Orthorhombic Zn3S2Te from first principles

The starting structure is that of ZnS (F-43m), with 1/3 of the S replaced by Te in one ordered arrangement.

Structure relaxed by HSE06 in our DFT code. Relaxed separately: r2SCAN (our DFT code), r2SCAN+SOC (our DFT code) and the machine-learned potential SevenNet-0.

Computing times, on virtual CPUs of a shared AMD EPYC server
Method | k-points | One run
HSE06 (our DFT code) | 6×6×6 | 52 s on 4 CPUs
HSE06 (VASP) | 4×4×4 | not given
r2SCAN (our DFT code) | 6×6×6 | 41 s on 1 CPU
MS1 (VASP) | 6×6×6 | not given
r2SCAN+SOC (our DFT code) | 6×6×6 | 95 s on 1 CPU
HSEsol (our DFT code) | 4×4×4 | 95 s on 1 CPU
SevenNet-0 | n/a | under 1 s on 1 CPU
One run is the wall time to compute the 6-atom cell from scratch, at fixed geometry with those k-points, plus any analysis of its bands, orbitals and charges, which differs between methods. Semilocal runs correct the energies, forces and stresses of HSE06 (VASP) and HSEsol (our DFT code) for a coarse k-mesh, and a single run's time leaves them out.

The formation energy's elemental references include the S8 molecule.

data_Zn3S2Te
_symmetry_space_group_name_H-M 'Imm2'
_symmetry_Int_Tables_number 44
_cell_length_a 4.011
_cell_length_b 12.026
_cell_length_c 5.643
_cell_angle_alpha 90
_cell_angle_beta 90
_cell_angle_gamma 90
loop_
_atom_site_label
_atom_site_fract_x
_atom_site_fract_y
_atom_site_fract_z
S1 0 0.1701 0.2506
Zn1 0 0 0.0412
Zn2 0 0.3195 0.9804
Te1 0 0.5 0.2469

Property | HSE06 | r2SCAN | r2SCAN+SOC | SevenNet-0
Band gap (eV) | 2.09 | 1.68 | 1.64 | n/a
Formation energy (eV/atom) | −0.812 | −0.809 | −0.805 | −0.656
Volume per atom (Å³) | 22.68 | 22.28 | 22.28 | 23.11
Bulk modulus (GPa) | n/a | n/a | n/a | 58
Harmonic-mean electron mass (m_e) | n/a | 0.164 | 0.163 | n/a
Shear modulus (GPa) | n/a | n/a | n/a | 19

In HSE06 the gap is nearly direct; the valence edge is mainly Te p; the conduction edge is mainly Zn s and S s. The force field Stillinger-Weber disagrees on the bulk modulus, giving 88 GPa. LDA in the program GPAW disagrees on the band gap, giving 0.89 eV.

At 0 K, PBEsol in our DFT code finds no imaginary vibration at the zone centre.